Relaxed structures from a DFT study of In on Zr's site in ZrSiO4 (I41/amd)

They can include metastable forms and reference structures, such as a clean host or a free molecule. Learned potentials proposed many of the starting structures, and made any amorphous part.

A periodic cell (InO64Si16Zr15, charge -1), relaxed in r2SCAN:
96
Lattice="6.6226 -6.6226 5.988 6.6226 6.6226 5.988 -6.6226 -6.6226 5.988" pbc="T T T"
O -1.224 -1.657 2.675
O 1.224 -1.656 2.676
Si 0 -1.657 3.741
Zr 3.314 1.657 3.743
O 3.317 -2.873 4.167
O 3.317 -0.439 4.167
O 0 -2.88 4.807
O 0 -0.434 4.807
Zr 0.001 -4.97 5.237
Si 3.317 -1.656 5.248
O -4.524 -4.973 5.659
O -2.088 -4.966 5.667
O 2.09 -4.966 5.667
O 4.524 -4.972 5.659
O 2.088 1.653 5.666
O 4.526 1.66 5.659
O 2.073 -1.657 6.295
O 4.504 -1.656 6.342
Si -3.311 -4.968 6.736
Si 3.312 -4.967 6.737
Zr 0 -1.654 6.738
In 6.623 -1.657 6.735
Si 3.311 1.654 6.734
Zr 6.624 4.966 6.735
O 6.624 -3.776 7.13
O 6.623 0.465 7.13
O 0.001 -6.185 7.166
O 6.623 -6.206 7.175
O 0.001 -3.748 7.156
O 6.623 2.893 7.177
O -3.313 -6.191 7.805
O 3.313 -6.19 7.805
O -3.306 -3.756 7.813
O 3.306 -3.755 7.814
O 3.307 0.443 7.812
O 3.314 2.876 7.804
Zr -3.31 -8.281 8.231
Zr 3.31 -8.28 8.235
Si 0 -4.962 8.233
Si 6.623 -4.964 8.224
Zr 3.334 -1.655 8.225
Si 6.623 1.651 8.225
O -1.221 -8.278 8.636
O 1.221 -8.279 8.636
O -1.222 -1.657 8.658
O 1.222 -1.657 8.658
O 5.366 -1.657 8.735
O 7.879 -1.656 8.735
O -1.225 -4.952 9.295
O 1.226 -4.951 9.295
O 5.406 -4.963 9.305
O 7.84 -4.964 9.305
O 5.404 1.649 9.304
O 7.841 1.649 9.305
Si 0 -8.279 9.718
Zr 3.311 -4.966 9.731
Si 0 -1.656 9.729
Si 6.623 -1.657 9.743
Zr 3.309 1.653 9.73
Zr 9.937 1.654 9.728
O 3.306 -9.498 10.155
O 3.306 -7.061 10.156
O 3.295 -2.881 10.162
O 9.951 -2.882 10.163
O 3.296 -0.431 10.163
O 9.951 -0.431 10.163
O 0 -9.537 10.724
O 0.001 -7.021 10.725
O -0.001 -2.878 10.801
O 6.623 -2.879 10.824
O 0 -0.436 10.802
O 6.623 -0.436 10.825
Zr 0 -11.568 11.233
Si 3.307 -8.28 11.235
Zr 0.001 -4.99 11.233
Zr 6.621 -4.967 11.228
Si 3.306 -1.657 11.225
Si 9.94 -1.657 11.225
O 2.099 -4.963 11.647
O 4.534 -4.97 11.656
O 2.12 -8.281 12.329
O 4.549 -8.28 12.283
O 2.092 -1.656 12.303
O 4.529 -1.656 12.291
O 8.718 -1.656 12.293
O 11.153 -1.657 12.304
Si 3.312 -4.968 12.724
Zr 6.622 -1.658 12.724
O 6.623 -6.187 13.144
O 6.624 -3.751 13.157
O 3.315 -6.182 13.8
O 3.309 -3.746 13.793
Zr 3.288 -8.279 14.213
Si 6.623 -4.974 14.223
O 5.397 -4.985 15.285
O 7.848 -4.985 15.285

A periodic cell (InO64Si16Zr15, charge +1), relaxed in r2SCAN:
96
Lattice="6.6226 -6.6226 5.988 6.6226 6.6226 5.988 -6.6226 -6.6226 5.988" pbc="T T T"
O -1.197 -1.708 2.653
O 1.239 -1.67 2.715
Si -0.009 -1.679 3.753
Zr 3.306 1.641 3.762
O 3.326 -2.857 4.169
O 3.275 -0.432 4.176
O -0.068 -2.884 4.842
O -0.08 -0.465 4.833
Zr -0.01 -4.988 5.231
Si 3.265 -1.647 5.252
O 4.522 -4.951 5.657
O -4.531 -4.947 5.668
O -2.096 -4.946 5.672
O 2.078 -4.901 5.652
O 4.539 1.625 5.661
O 2.093 1.657 5.678
O 2.019 -1.674 6.296
O 4.45 -1.594 6.347
Si -3.317 -4.939 6.746
Si 3.301 -4.934 6.723
Zr -0.019 -1.672 6.728
Si 3.322 1.646 6.742
Zr 6.663 4.954 6.767
In 6.438 -1.759 6.883
O 6.657 -3.814 7.147
O 6.584 0.426 7.079
O 0.053 -6.196 7.16
O 6.621 -6.232 7.19
O -0.069 -3.751 7.189
O 6.637 2.856 7.165
O -3.295 -6.163 7.82
O 3.289 -6.169 7.764
O -3.353 -3.716 7.827
O 3.32 -3.722 7.81
O 3.279 0.439 7.829
O 3.357 2.873 7.802
Zr 3.368 -8.271 8.166
Si 0.01 -4.987 8.243
Si 6.636 -4.999 8.246
Si 6.608 1.601 8.212
Zr -3.293 -8.262 8.259
Zr 3.296 -1.632 8.259
O 1.276 -8.454 8.578
O 1.215 -1.669 8.649
O -1.158 -8.15 8.748
O -1.208 -1.657 8.664
O 7.879 -1.676 8.654
O 5.361 -1.674 8.78
O 7.845 -5.011 9.33
O 1.236 -4.927 9.304
O 5.415 -4.946 9.312
O 5.394 1.61 9.298
O 7.827 1.626 9.291
O -1.181 -5.08 9.358
Si 0.114 -8.452 9.681
Zr 3.333 -4.911 9.709
Si 0.021 -1.658 9.736
Si 6.656 -1.671 9.748
Zr 3.299 1.659 9.734
Zr 9.922 1.682 9.732
O 3.436 -7.008 10.02
O 3.25 -9.47 10.141
O 3.3 -2.854 10.183
O 9.994 -2.876 10.184
O 3.29 -0.419 10.186
O 9.967 -0.427 10.183
O 0.669 -7.168 10.737
O -0.079 -9.552 10.804
O 0.011 -2.878 10.811
O 6.684 -2.889 10.823
O 0.025 -0.456 10.816
O 6.678 -0.448 10.815
Si 3.237 -8.176 11.079
Zr -0.009 -11.624 11.249
Zr 6.616 -4.979 11.242
Si 9.974 -1.651 11.246
Zr 0.029 -4.906 11.252
Si 3.333 -1.638 11.257
O 2.107 -4.944 11.646
O 1.651 -7.81 11.709
O 4.533 -4.98 11.661
O 2.12 -1.651 12.34
O 8.747 -1.655 12.287
O 11.196 -1.651 12.3
O 4.561 -1.642 12.326
O 4.185 -8.254 12.361
Si 3.315 -4.964 12.734
Zr 6.656 -1.668 12.704
O 6.609 -6.213 13.15
O 6.574 -3.763 13.165
O 3.251 -6.193 13.805
O 3.339 -3.742 13.81
Si 6.605 -4.994 14.227
Zr 3.347 -8.259 14.355
O 5.385 -5.023 15.295
O 7.828 -4.966 15.296

A periodic cell (InO168Si42Zr41, charge -1), relaxed in r2SCAN:
252
Lattice="-13.2452 0 5.988 -6.6226 -13.2452 0 3.3113 3.3113 14.9701" pbc="T T T"
O -4.498 -8.278 0.353
Si -3.31 -4.966 0.749
O -6.623 -10.404 1.143
O -6.622 -12.827 1.188
O -9.931 -12.812 1.819
O -3.302 -6.178 1.829
O -3.313 -3.744 1.82
Si -6.623 -11.587 2.241
Si -6.623 -4.97 2.242
Zr -3.311 -1.655 2.244
O -5.401 -1.651 2.673
O -1.221 -1.66 2.673
O -7.882 -8.279 2.754
O -5.364 -8.279 2.754
O -12.028 -11.595 3.319
O -7.841 -11.587 3.322
O -7.841 -4.97 3.323
O -5.404 -4.97 3.322
Zr -9.931 -11.583 3.741
Zr -9.931 -4.972 3.742
Zr -3.314 -4.972 3.741
Si -6.622 -1.655 3.743
Si -6.623 -8.279 3.759
O -9.955 -9.504 4.182
O -9.955 -7.053 4.182
O -3.292 -7.052 4.182
O -9.933 -2.877 4.167
O -3.311 -2.876 4.168
O -3.31 -0.435 4.167
O -13.238 -9.498 4.812
O -6.623 -9.5 4.844
O -13.239 -7.057 4.812
O -6.624 -7.058 4.843
O -6.622 -2.874 4.816
O -6.623 -0.435 4.816
O -0.001 -0.437 4.817
Zr -13.246 -11.586 5.24
Zr -6.623 -11.582 5.236
Si -9.942 -8.278 5.244
Zr -13.246 -4.967 5.24
Zr -6.623 -4.974 5.236
Si -9.933 -1.657 5.239
Si -3.311 -1.655 5.238
O -17.767 -11.598 5.657
O -15.333 -11.588 5.666
O -11.155 -11.594 5.666
O -8.714 -11.59 5.667
O -11.154 -4.961 5.668
O -8.715 -4.965 5.669
O -4.531 -4.965 5.666
O -2.088 -4.962 5.667
O -15.322 -8.278 6.297
O -11.158 -8.278 6.323
O -8.72 -8.278 6.317
O -4.527 -8.279 6.318
O -11.152 -1.659 6.312
O -8.713 -1.657 6.311
O -4.53 -1.656 6.312
O -2.092 -1.656 6.312
Si -16.556 -11.59 6.737
Si -9.935 -11.589 6.737
Zr -13.252 -8.277 6.738
Zr -6.625 -8.279 6.733
Si -9.934 -4.966 6.739
Si -3.311 -4.967 6.735
Zr -6.623 -1.654 6.735
Zr -13.246 -1.649 6.734
O -13.244 -10.371 7.163
O -6.624 -10.373 7.17
O -13.244 -6.185 7.163
O -6.626 -6.185 7.167
O -13.245 -3.746 7.162
O -6.625 -3.745 7.16
O -6.624 0.435 7.162
O 0 0.435 7.163
O -16.548 -10.379 7.816
O -9.934 -10.371 7.811
O -9.935 -6.185 7.812
O -3.311 -6.186 7.808
O -9.932 -3.746 7.812
O -3.312 -3.746 7.807
O -9.936 0.432 7.807
O -3.311 0.436 7.807
Si -13.247 -11.59 8.234
Zr -16.585 -8.278 8.23
Zr -9.939 -8.278 8.231
Zr -3.311 -8.28 8.233
Si -13.245 -4.965 8.233
Si -6.625 -4.964 8.233
Zr -9.936 -1.654 8.233
Zr -3.311 -1.655 8.236
Si 0 1.652 8.238
O -14.469 -8.279 8.655
O -12.027 -8.278 8.665
O -7.845 -8.277 8.659
O -5.405 -8.279 8.659
O -12.024 -1.66 8.662
O -7.844 -1.657 8.657
O -5.404 -1.655 8.655
O -1.219 -1.656 8.655
O -18.65 -11.588 9.31
O -14.464 -11.593 9.309
O -12.026 -11.589 9.305
O -14.462 -4.962 9.309
O -12.025 -4.967 9.307
O -7.844 -4.964 9.307
O -5.404 -4.964 9.3
O -1.221 1.651 9.308
O 1.22 1.653 9.309
Zr -16.56 -11.584 9.729
Si -13.254 -8.279 9.729
Si -6.625 -8.279 9.731
Zr -9.934 -4.968 9.733
Zr -3.31 -4.967 9.734
Si -13.245 -1.655 9.731
Si -6.623 -1.654 9.728
Si 0.001 -1.655 9.728
Zr -3.313 1.655 9.731
O -3.311 -7.064 10.15
O -3.311 -2.87 10.149
O -3.312 -0.433 10.147
O -16.538 -9.504 10.169
O -9.934 -9.499 10.156
O -9.934 -7.059 10.157
O -9.933 -2.875 10.157
O -9.933 -0.436 10.155
O -13.249 -9.498 10.804
O -6.628 -9.501 10.8
O -13.249 -7.059 10.803
O -6.625 -7.058 10.8
O -13.244 -2.875 10.804
O -6.625 -2.874 10.799
O -6.626 -0.434 10.8
O 0.005 -0.435 10.799
Si -16.552 -8.278 11.231
Si -9.934 -8.279 11.228
Si -3.311 -8.284 11.224
Zr -13.245 -4.968 11.226
Zr -6.615 -4.966 11.232
Si -9.932 -1.654 11.228
Si -3.311 -1.65 11.224
Zr -6.623 1.656 11.228
Zr 0 1.655 11.23
O -4.531 -4.967 11.624
O -2.09 -4.967 11.623
O -17.777 -11.594 11.656
O -15.336 -11.595 11.655
O -11.154 -4.967 11.652
O -8.716 -4.967 11.651
O -4.531 1.653 11.653
O -2.094 1.652 11.652
O 2.093 1.66 11.653
O -15.334 -8.278 12.308
O -11.155 -8.279 12.299
O -8.714 -8.279 12.299
O -4.538 -8.299 12.285
O -11.153 -1.655 12.299
O -8.713 -1.655 12.3
O -4.536 -1.636 12.286
O -2.085 -1.635 12.285
Zr -13.247 -8.279 12.724
Zr -6.618 -8.275 12.725
Si -9.934 -4.968 12.725
Si -3.31 -4.967 12.708
Zr -13.245 -1.655 12.723
Zr -6.616 -1.658 12.726
Zr -0.004 -1.659 12.726
Si -3.312 1.649 12.727
Si -9.934 1.653 12.725
O -6.627 -10.371 13.147
O -13.242 -6.187 13.147
O -6.62 -6.185 13.145
O -13.241 -3.746 13.146
O -6.62 -3.748 13.144
O -6.627 0.437 13.147
O 0.004 0.437 13.147
O -13.244 -10.37 13.151
O -3.311 -6.226 13.714
O -3.31 -3.708 13.714
O -16.557 -10.373 13.797
O -9.935 -10.37 13.793
O -9.939 -6.189 13.794
O -9.939 -3.746 13.794
O -9.935 0.433 13.798
O -3.312 0.433 13.801
Zr -9.932 -8.28 14.222
Zr -3.311 -8.252 14.225
Si -13.241 -4.966 14.218
Si -6.621 -4.966 14.226
Zr -9.932 -1.659 14.223
Zr -3.31 -1.683 14.225
Si -6.623 1.655 14.222
Si 0 1.656 14.221
O -14.463 -8.278 14.647
O -12.025 -8.278 14.644
O -7.845 -8.276 14.648
O -5.412 -8.286 14.639
O -12.025 -1.655 14.643
O -7.846 -1.658 14.648
O -5.411 -1.647 14.639
O -1.211 -1.647 14.639
O -14.463 -4.966 15.284
O -12.024 -4.967 15.293
O -7.86 -4.966 15.279
O -5.438 -4.966 15.323
O -7.843 1.654 15.293
O -5.404 1.656 15.293
O -1.219 1.658 15.292
O 1.219 1.654 15.293
Si -13.244 -8.28 15.718
Si -6.623 -8.278 15.719
Zr -9.928 -4.968 15.723
In -3.313 -4.967 15.72
Si -6.623 -1.655 15.719
Zr -3.311 1.649 15.716
Zr -9.933 1.656 15.72
O -16.556 -9.501 16.135
O -9.935 -9.499 16.142
O -9.936 -7.061 16.143
O -9.936 -2.873 16.143
O -3.311 -2.841 16.114
O -9.935 -0.435 16.145
O -3.311 -0.419 16.158
O -13.241 -9.5 16.789
O -13.243 -7.059 16.788
O -6.632 -7.067 16.798
O -13.244 -2.874 16.786
O -6.63 -2.866 16.798
O -6.621 -0.432 16.789
Si -9.935 -8.281 17.215
Zr -13.249 -4.967 17.219
Zr -6.598 -4.967 17.212
Si -9.934 -1.655 17.217
Zr -6.621 1.655 17.216
O -11.152 -4.967 17.641
O -8.712 -4.967 17.635
O -8.714 1.658 17.641
O -4.531 1.659 17.642
O -15.331 -8.298 18.274
O -11.154 -8.279 18.288
O -11.155 -1.656 18.287
O -8.715 -1.65 18.29
Zr -13.25 -8.275 18.715
Si -9.928 -4.966 18.71
Si -9.933 1.662 18.716
O -13.249 -6.186 19.133
O -13.249 -3.748 19.133
O -6.619 2.873 19.136
O -9.934 0.437 19.783
O -9.933 2.878 19.789
Si -13.249 -4.967 20.213
O -12.022 -1.658 20.637

A periodic cell (InO168Si42Zr41, charge +1), relaxed in r2SCAN:
252
Lattice="-13.2452 0 5.988 -6.6226 -13.2452 0 3.3113 3.3113 14.9701" pbc="T T T"
Si -3.306 -4.977 0.751
O -6.628 -12.851 1.186
O -6.604 -10.445 1.158
O -9.943 -12.804 1.824
O -3.36 -6.2 1.832
O -3.304 -3.755 1.821
Si -6.632 -5.005 2.217
Zr -3.308 -1.651 2.24
Si -6.624 -11.63 2.258
O -5.371 -8.282 2.676
O -5.402 -1.654 2.67
O -1.221 -1.667 2.666
O -7.895 -8.29 2.798
O -12.037 -11.574 3.327
O -7.845 -11.597 3.327
O -7.843 -5.002 3.303
O -5.413 -4.999 3.298
Zr -9.939 -11.585 3.747
Zr -9.932 -4.968 3.739
Zr -3.324 -4.947 3.74
Si -6.622 -1.662 3.744
Si -6.599 -8.284 3.769
O -9.977 -9.502 4.184
O -9.972 -7.054 4.182
O -3.281 -7.06 4.211
O -9.929 -2.876 4.166
O -3.32 -2.872 4.16
O -3.317 -0.433 4.163
O -13.315 -9.488 4.837
O -6.573 -9.505 4.836
O -13.324 -7.078 4.825
O -6.58 -7.063 4.838
O -6.622 -2.883 4.812
O -6.628 -0.441 4.816
O -0.001 -0.442 4.809
Zr -13.258 -11.604 5.243
Zr -6.626 -11.592 5.247
Si -9.953 -8.278 5.246
Zr -13.245 -4.968 5.233
Zr -6.625 -4.973 5.236
Si -9.931 -1.655 5.239
Si -3.315 -1.651 5.234
O -17.781 -11.58 5.656
O -15.35 -11.554 5.671
O -11.169 -11.588 5.672
O -8.724 -11.586 5.665
O -11.158 -4.972 5.667
O -8.713 -4.971 5.658
O -4.53 -4.963 5.652
O -2.089 -4.96 5.656
O -11.184 -8.277 6.315
O -8.729 -8.279 6.312
O -4.522 -8.28 6.342
O -11.15 -1.659 6.311
O -8.712 -1.653 6.313
O -4.532 -1.652 6.309
O -2.094 -1.655 6.302
O -15.7 -8.254 6.366
Si -16.573 -11.559 6.743
Si -9.943 -11.587 6.738
Zr -13.242 -8.285 6.726
Zr -6.622 -8.278 6.749
Si -9.932 -4.968 6.733
Si -3.309 -4.966 6.724
Zr -13.243 -1.678 6.734
Zr -6.622 -1.661 6.741
O -13.274 -10.36 7.165
O -6.632 -10.365 7.166
O -13.267 -6.21 7.157
O -6.611 -6.184 7.172
O -13.248 -3.768 7.153
O -6.61 -3.748 7.167
O -6.629 0.44 7.159
O 0.001 0.445 7.152
O -9.94 -10.367 7.81
O -16.628 -10.331 7.817
O -9.931 -6.189 7.805
O -3.312 -6.184 7.803
O -9.927 -3.747 7.804
O -3.316 -3.747 7.798
O -3.316 0.439 7.813
O -9.935 0.46 7.81
Si -13.256 -11.588 8.234
Si -6.626 -11.587 8.233
Zr -9.926 -8.278 8.24
Si -13.252 -4.984 8.227
Si -6.611 -4.964 8.244
Zr -9.93 -1.652 8.226
Zr -3.306 -1.651 8.225
Zr -3.31 -8.287 8.251
Zr -16.522 -8.268 8.375
O -14.45 -8.286 8.643
O -12.024 -8.287 8.642
O -1.219 -1.62 8.63
O -7.841 -8.266 8.664
O -5.406 -8.28 8.661
O -12.02 -1.664 8.653
O -5.395 -1.664 8.656
O -7.836 -1.649 8.662
O -18.652 -11.619 9.322
O -14.477 -11.588 9.305
O -12.033 -11.585 9.303
O -14.475 -4.984 9.294
O -12.028 -4.98 9.292
O -7.831 -4.963 9.315
O -5.393 -4.964 9.332
O -1.223 1.654 9.306
O 1.22 1.662 9.302
Zr -16.568 -11.606 9.741
Si -13.226 -8.286 9.729
Si -6.621 -8.267 9.736
Zr -9.927 -4.967 9.719
Zr -3.297 -4.968 9.691
Si -13.242 -1.66 9.721
Si -6.612 -1.657 9.73
Si 0.003 -1.63 9.697
Zr -3.314 1.653 9.73
O -9.934 -7.062 10.15
O -9.924 -2.877 10.146
O -3.257 -2.888 10.148
O -9.926 -0.439 10.147
O -16.524 -9.497 10.2
O -9.933 -9.5 10.154
O -3.354 -7.063 10.161
O -3.343 -0.445 10.167
O -13.246 -9.504 10.798
O -6.631 -9.489 10.803
O -13.244 -7.065 10.79
O -6.604 -7.047 10.809
O -13.243 -2.88 10.789
O -6.61 -2.874 10.806
O -6.59 -0.442 10.811
O 0.012 -0.419 10.785
Si -9.929 -8.278 11.225
Si -3.321 -8.295 11.226
Zr -13.241 -4.967 11.204
Zr -6.623 -4.957 11.244
Si -9.924 -1.66 11.22
Si -3.293 -1.674 11.226
Zr -6.624 1.651 11.228
Zr 0.004 1.676 11.22
Si -16.541 -8.279 11.279
O -2.044 -5.13 11.551
O -11.146 -4.966 11.634
O -8.707 -4.97 11.644
O 2.094 1.651 11.646
O -17.771 -11.595 11.654
O -15.332 -11.605 11.655
O -4.478 -4.844 11.732
O -4.53 1.658 11.655
O -2.09 1.657 11.652
O -15.32 -8.279 12.332
O -11.149 -8.281 12.295
O -8.71 -8.274 12.298
O -4.54 -8.316 12.296
O -4.48 -1.767 12.345
O -11.145 -1.654 12.287
O -8.705 -1.654 12.293
O -2.07 -1.615 12.291
Zr -13.232 -8.286 12.726
Zr -6.622 -8.276 12.73
Si -3.203 -5.142 12.662
Si -9.932 -4.966 12.712
Zr -6.621 -1.659 12.727
Zr -13.24 -1.646 12.704
Zr 0.022 -1.605 12.685
Si -9.93 1.651 12.726
Si -3.308 1.674 12.721
O -13.244 -10.377 13.146
O -6.627 -10.36 13.149
O -13.232 -6.189 13.118
O -13.232 -3.739 13.117
O -6.658 -3.745 13.149
O 0.01 0.455 13.142
O -6.617 -6.179 13.15
O -6.604 0.429 13.151
O -2.645 -3.857 13.718
O -16.551 -10.374 13.797
O -9.929 -10.363 13.801
O -3.378 -6.254 13.776
O -9.937 -6.186 13.785
O -9.932 -3.747 13.784
O -9.929 0.432 13.798
O -3.312 0.45 13.801
Zr -9.929 -8.272 14.218
Zr -3.322 -8.32 14.232
Si -13.235 -4.963 14.172
Si -6.653 -4.962 14.224
Zr -9.927 -1.657 14.211
Zr -3.28 -1.575 14.237
Si -6.616 1.651 14.223
Si 0 1.668 14.222
O -12.021 -8.29 14.637
O -7.846 -8.265 14.65
O -7.831 -1.658 14.64
O -5.392 -1.669 14.639
O -12.019 -1.635 14.621
O -1.201 -1.636 14.63
O -14.46 -8.275 14.655
O -5.411 -8.286 14.65
O -1.673 -4.495 14.682
O -14.454 -4.963 15.238
O -12.02 -4.968 15.252
O -7.872 -4.979 15.296
O -5.465 -4.913 15.313
O -7.837 1.65 15.292
O -5.395 1.655 15.294
O -1.221 1.658 15.293
O 1.219 1.657 15.293
Si -13.235 -8.289 15.717
Si -6.628 -8.271 15.724
Zr -9.929 -4.97 15.705
Si -6.614 -1.662 15.716
Zr -9.931 1.647 15.713
Zr -3.31 1.677 15.734
In -3.477 -5.062 15.876
O -16.55 -9.506 16.136
O -9.939 -7.057 16.139
O -9.937 -2.883 16.136
O -3.342 -2.865 16.052
O -9.918 -0.442 16.135
O -3.302 -0.435 16.142
O -9.935 -9.492 16.151
O -13.256 -2.861 16.731
O -13.24 -9.504 16.793
O -13.214 -7.065 16.78
O -6.623 -7.051 16.797
O -6.64 -2.874 16.799
O -6.611 -0.439 16.786
Zr -13.213 -4.962 17.117
Si -9.941 -8.27 17.219
Zr -6.652 -4.96 17.241
Si -9.923 -1.661 17.205
Zr -6.622 1.651 17.213
O -11.158 -5 17.607
O -8.711 1.644 17.637
O -4.529 1.653 17.64
O -8.729 -4.967 17.661
O -15.34 -8.285 18.279
O -11.161 -8.274 18.294
O -8.714 -1.674 18.29
O -11.145 -1.642 18.273
Zr -13.255 -8.284 18.71
Si -9.966 -4.977 18.707
Si -9.932 1.641 18.706
O -13.14 -3.699 18.991
O -13.32 -6.163 19.109
O -6.621 2.877 19.138
O -9.936 0.421 19.779
O -9.93 2.853 19.785
Si -13.33 -4.871 20.051
O -12.022 -1.675 20.634

A periodic cell (InO64Si16Zr15, charge +1), relaxed in HSE06:
96
Lattice="6.6226 -6.6226 5.988 6.6226 6.6226 5.988 -6.6226 -6.6226 5.988" pbc="T T T"
O -1.195 -1.699 2.653
O 1.232 -1.666 2.707
Si -0.009 -1.676 3.754
Zr 3.31 1.641 3.76
O 3.317 -2.854 4.164
O 3.284 -0.438 4.171
O -0.061 -2.877 4.849
O -0.071 -0.47 4.843
Zr -0.008 -4.986 5.24
Si 3.271 -1.649 5.252
O 2.084 -4.906 5.648
O -4.526 -4.943 5.668
O -2.099 -4.944 5.668
O 4.52 -4.95 5.651
O 4.537 1.627 5.657
O 2.101 1.65 5.672
O 2.03 -1.668 6.304
O 4.449 -1.602 6.351
Si -3.314 -4.938 6.75
Si 3.304 -4.934 6.722
Zr 0 -1.672 6.731
Si 3.324 1.645 6.742
Zr 6.662 4.962 6.763
In 6.441 -1.754 6.902
O 6.648 -3.818 7.145
O 6.583 0.443 7.076
O 0.047 -6.191 7.16
O 6.626 -6.225 7.185
O -0.057 -3.752 7.182
O 6.637 2.86 7.16
O -3.294 -6.161 7.826
O 3.296 -6.163 7.769
O -3.348 -3.724 7.839
O 3.323 -3.724 7.814
O 3.289 0.44 7.833
O 3.357 2.866 7.806
Zr 3.361 -8.272 8.163
Si 0.012 -4.983 8.244
Si 6.636 -4.998 8.248
Si 6.608 1.61 8.213
Zr -3.292 -8.263 8.256
Zr 3.296 -1.634 8.267
O 1.268 -8.454 8.565
O 1.218 -1.669 8.648
O -1.158 -8.17 8.731
O -1.197 -1.658 8.653
O 7.884 -1.672 8.663
O 5.368 -1.669 8.784
O 5.42 -4.955 9.32
O 7.842 -5.008 9.336
O 1.235 -4.924 9.309
O 5.4 1.621 9.307
O 7.821 1.632 9.299
O -1.175 -5.067 9.361
Si 0.108 -8.464 9.67
Zr 3.331 -4.912 9.707
Si 0.022 -1.655 9.736
Zr 3.298 1.659 9.736
Zr 9.926 1.681 9.732
Si 6.662 -1.669 9.756
O 3.412 -7.012 10.016
O 3.242 -9.464 10.129
O 3.302 -2.851 10.179
O 10 -2.872 10.184
O 3.292 -0.422 10.182
O 9.974 -0.432 10.18
O 0.675 -7.191 10.732
O -0.082 -9.573 10.781
O 0.012 -2.872 10.815
O 6.681 -2.882 10.834
O 0.023 -0.456 10.817
O 6.675 -0.45 10.826
Si 3.207 -8.178 11.076
Zr -0.008 -11.624 11.242
Zr 6.617 -4.977 11.244
Zr 0.031 -4.895 11.25
Si 9.978 -1.65 11.248
Si 3.331 -1.638 11.256
O 2.11 -4.945 11.647
O 1.601 -7.818 11.662
O 4.529 -4.983 11.658
O 2.123 -1.65 12.343
O 8.753 -1.652 12.29
O 11.193 -1.651 12.31
O 4.553 -1.643 12.33
O 4.135 -8.254 12.366
Si 3.316 -4.967 12.738
Zr 6.652 -1.667 12.709
O 6.613 -6.214 13.145
O 6.581 -3.774 13.156
O 3.253 -6.187 13.818
O 3.336 -3.746 13.815
Si 6.608 -4.998 14.226
Zr 3.357 -8.261 14.364
O 5.388 -5.024 15.293
O 7.829 -4.975 15.296

A periodic cell (InO64Si16Zr15, charge -1), relaxed in HSE06:
96
Lattice="6.6226 -6.6226 5.988 6.6226 6.6226 5.988 -6.6226 -6.6226 5.988" pbc="T T T"
O -1.219 -1.656 2.671
O 1.219 -1.656 2.671
Si 0 -1.657 3.742
Zr 3.314 1.657 3.742
O 3.314 -2.871 4.16
O 3.314 -0.442 4.16
O 0 -2.876 4.813
O 0 -0.438 4.813
Zr 0 -4.971 5.239
Si 3.31 -1.657 5.244
O -4.52 -4.973 5.654
O -2.093 -4.966 5.663
O 2.093 -4.966 5.662
O 4.521 -4.973 5.654
O 2.093 1.653 5.662
O 4.521 1.66 5.655
O 2.076 -1.657 6.303
O 4.49 -1.656 6.344
Si -3.311 -4.968 6.736
Si 3.312 -4.968 6.736
Zr 0 -1.657 6.738
In 6.623 -1.656 6.736
Si 3.312 1.655 6.736
Zr 6.623 4.966 6.734
O 6.623 -3.79 7.127
O 6.623 0.477 7.128
O 0.001 -6.179 7.162
O 6.623 -6.203 7.169
O 0 -3.752 7.151
O 6.623 2.89 7.17
O -3.313 -6.186 7.809
O 3.314 -6.186 7.809
O -3.306 -3.759 7.817
O 3.307 -3.759 7.817
O 3.306 0.445 7.817
O 3.313 2.873 7.809
Zr -3.308 -8.279 8.232
Zr 3.309 -8.279 8.233
Si 0 -4.961 8.234
Si 6.623 -4.97 8.228
Zr 3.333 -1.657 8.23
Si 6.623 1.657 8.228
O -1.218 -8.279 8.629
O 1.219 -8.279 8.629
O -1.216 -1.657 8.652
O 1.216 -1.657 8.652
O 5.365 -1.657 8.738
O 7.881 -1.657 8.738
O -1.222 -4.95 9.3
O 1.222 -4.95 9.3
O 5.408 -4.965 9.312
O 7.838 -4.966 9.312
O 5.408 1.653 9.312
O 7.838 1.652 9.312
Si 0 -8.279 9.715
Zr 3.309 -4.966 9.731
Si 0 -1.657 9.73
Si 6.623 -1.656 9.745
Zr 3.309 1.653 9.73
Zr 9.937 1.653 9.729
O 3.31 -9.494 10.148
O 3.309 -7.064 10.148
O 3.294 -2.879 10.16
O 9.952 -2.879 10.16
O 3.294 -0.434 10.16
O 9.952 -0.434 10.16
O 0 -9.537 10.721
O 0 -7.021 10.721
O 0 -2.873 10.808
O 6.623 -2.875 10.83
O 0 -0.441 10.808
O 6.623 -0.438 10.831
Zr 0.001 -11.569 11.23
Si 3.314 -8.279 11.232
Zr 0 -4.99 11.231
Zr 6.623 -4.965 11.228
Si 3.305 -1.656 11.226
Si 9.941 -1.657 11.226
O 2.102 -4.963 11.643
O 4.53 -4.97 11.651
O 2.134 -8.279 12.332
O 4.547 -8.279 12.29
O 2.095 -1.656 12.308
O 4.523 -1.657 12.298
O 8.723 -1.656 12.298
O 11.151 -1.656 12.309
Si 3.311 -4.968 12.724
Zr 6.623 -1.657 12.724
O 6.623 -6.185 13.139
O 6.623 -3.756 13.15
O 3.316 -6.177 13.805
O 3.309 -3.749 13.797
Zr 3.29 -8.279 14.217
Si 6.623 -4.974 14.222
O 5.401 -4.986 15.287
O 7.845 -4.985 15.287
